Relaxed structures: CdZn2S3

A uniaxial stress strained CdZn2S3 along [11-20]. Positive strain is tensile. Indices refer to the conventional cell of the ordered crystal (P3m1). The atoms and the rest of the lattice relaxed, so that the only stress is the imposed one.

CdZn2S3 (P3m1), -3% uniaxial strain along [11-20], relaxed in PBE (Quantum ESPRESSO):
{"group": "Cm", "cell": {"a": 6.921, "b": 3.831, "c": 19.68, "beta": 90.01}, "sites": [["Cd", "2a", 0.0029, 0, 0.3405], ["Cd", "2a", 0.1562, 0.5, 0.9987], ["S", "2a", 0.003, 0, 0.4699], ["S", "2a", 0.0051, 0, 0.7866], ["S", "2a", 0.1531, 0.5, 0.1282], ["S", "2a", 0.18, 0.5, 0.6286], ["S", "2a", 0.3288, 0, 0.2857], ["S", "2a", 0.3301, 0, 0.9438], ["Zn", "2a", 0.0087, 0, 0.6672], ["Zn", "2a", 0.1741, 0.5, 0.5091], ["Zn", "2a", 0.3243, 0, 0.1668], ["Zn", "2a", 0.3336, 0, 0.8249]]}

CdZn2S3 (P3m1), -1.5% uniaxial strain along [11-20], relaxed in PBE (Quantum ESPRESSO):
{"group": "Cm", "cell": {"a": 6.88, "b": 3.89, "c": 19.622, "beta": 90.01}, "sites": [["Cd", "2a", 0.0015, 0, 0.3401], ["Cd", "2a", 0.1613, 0.5, 0.9985], ["S", "2a", 0.0015, 0, 0.47], ["S", "2a", 0.0026, 0, 0.7869], ["S", "2a", 0.1598, 0.5, 0.1284], ["S", "2a", 0.1734, 0.5, 0.6288], ["S", "2a", 0.3311, 0, 0.2859], ["S", "2a", 0.3317, 0, 0.9442], ["Zn", "2a", 0.0045, 0, 0.667], ["Zn", "2a", 0.1703, 0.5, 0.5087], ["Zn", "2a", 0.3287, 0, 0.1665], ["Zn", "2a", 0.3336, 0, 0.8249]]}

CdZn2S3 (P3m1), +1.5% uniaxial strain along [11-20], relaxed in PBE (Quantum ESPRESSO):
{"group": "Cm", "cell": {"a": 6.798, "b": 4.008, "c": 19.509, "beta": 90.0}, "sites": [["Cd", "2a", 0.0012, 0, 0.3394], ["Cd", "2a", 0.3278, 0, 0.998], ["S", "2a", 0.0018, 0, 0.4702], ["S", "2a", 0.0028, 0, 0.7874], ["S", "2a", 0.1641, 0.5, 0.2864], ["S", "2a", 0.1649, 0.5, 0.9449], ["S", "2a", 0.3257, 0, 0.1288], ["S", "2a", 0.3407, 0, 0.6291], ["Zn", "2a", 0.0052, 0, 0.6667], ["Zn", "2a", 0.1612, 0.5, 0.1662], ["Zn", "2a", 0.1673, 0.5, 0.8247], ["Zn", "2a", 0.3372, 0, 0.5083]]}

CdZn2S3 (P3m1), +3% uniaxial strain along [11-20], relaxed in PBE (Quantum ESPRESSO):
{"group": "Cm", "cell": {"a": 6.756, "b": 4.067, "c": 19.451, "beta": 90.0}, "sites": [["Cd", "2a", 0.0023, 0, 0.339], ["Cd", "2a", 0.3222, 0, 0.9976], ["S", "2a", 0.0037, 0, 0.4704], ["S", "2a", 0.0058, 0, 0.7876], ["S", "2a", 0.1614, 0.5, 0.2867], ["S", "2a", 0.1631, 0.5, 0.9451], ["S", "2a", 0.3178, 0, 0.129], ["S", "2a", 0.3484, 0, 0.6294], ["Zn", "2a", 0.0108, 0, 0.6666], ["Zn", "2a", 0.1553, 0.5, 0.1661], ["Zn", "2a", 0.1681, 0.5, 0.8245], ["Zn", "2a", 0.3411, 0, 0.5082]]}

CdZn2S3 (P3m1), +3% uniaxial strain along [11-20], other dimensions held, relaxed in PBE (Quantum ESPRESSO):
{"group": "Cm", "cell": {"a": 6.84, "b": 4.067, "c": 19.567, "beta": 90.0}, "sites": [["Cd", "2a", 0.0024, 0, 0.3388], ["Cd", "2a", 0.3263, 0, 0.9974], ["S", "2a", 0.0016, 0, 0.4702], ["S", "2a", 0.0033, 0, 0.7877], ["S", "2a", 0.1638, 0.5, 0.2867], ["S", "2a", 0.1648, 0.5, 0.9453], ["S", "2a", 0.3242, 0, 0.1289], ["S", "2a", 0.3423, 0, 0.6293], ["Zn", "2a", 0.0063, 0, 0.6667], ["Zn", "2a", 0.1602, 0.5, 0.1662], ["Zn", "2a", 0.1673, 0.5, 0.8248], ["Zn", "2a", 0.3374, 0, 0.5081]]}
